MgScIrSn (F-43m)

The starting structure is a calculated one from the Open Quantum Materials Database.

How was it computed?
We optimised the atoms and lattice with plane-wave r2SCAN in VASP, keeping the symmetry. We then ran the hybrid HSE06 (VASP) on the result.

Computing times, on virtual CPUs of a shared Intel Xeon server
Method | k-points | One run
r2SCAN (VASP) | 9×9×9 | not given
SCAN (GPAW) | 9×9×9 | 4.1 min on 2 CPUs
TASK (VASP) | 9×9×9 | not given
revPBE0 (VASP) | 5×5×5 | not given
HSE06 (VASP) | 5×5×5 | not given
One run is the wall time to compute the 4-atom cell from scratch, at fixed geometry with those k-points, plus any analysis of its bands, orbitals and charges, which differs between methods.

Spin-orbit coupling is left out of the gap, though the crystal holds Ir. A mobility here is the drift mobility that phonons alone allow, with no impurities, defects or alloy disorder; a Hall mobility can be 0.6 to 2 times that. It is from the Boltzmann equation at the r2SCAN geometry, with bands fitted to a separate HSE06 run and spin–orbit coupling added. The phonons and couplings are PBEsol's, as the program for them takes no meta-GGA. The phonons are adjusted to match the speeds of sound and zone-centre vibrations of r2SCAN (VASP), and PBEsol's permittivity is lowered by a rule tuned to measured ones. In tests with r2SCAN the mobility was 0.7 to 1.2 times the highest measured one for the purest crystals (Si, Ge, GaAs and InP). Across 33 crystals this ratio was typically 1.3, as it was with PBEsol, and between 0.8 and 5 in four cases out of five. A change of under about 10% can be numerical. For electrons, two kinds of valley lie so close in energy that HSE06's usual error could change the mobility greatly.

Where are the atoms?
{"space_group": "F-43m (No. 216)", "abc_angstrom": [6.566, 6.566, 6.566], "angles": [90, 90, 90], "sites": [["Mg", "4c", 0.25, 0.25, 0.25], ["Sc", "4a", 0, 0, 0], ["Sn", "4b", 0, 0, 0.5], ["Ir", "4d", 0.25, 0.25, 0.75]]}

What does the calculation predict?
Band gap (eV): r2SCAN gives 0.84, HSE06 gives 1.05
Formation energy (eV/atom): r2SCAN gives −0.619
Volume per atom (Å³): r2SCAN gives 17.69
Electron mobility at 300 K (mean over directions), in cm²/(V s): r2SCAN gives 22

In r2SCAN the gap is indirect; the valence edge is mainly Sc d. revPBE0 typically makes a semiconductor's gap 0.6 eV too wide. The hybrid revPBE0 in the program VASP disagrees on the band gap, giving 1.73 eV. All-electron LDA in the program Elk disagrees on the band gap, giving 0.53 eV.

What is known of its stability?
At 0 K, r2SCAN finds no imaginary vibration at the zone centre, though the machine-learned potential MACE-MPA-0 finds almost no stiffness against one strain.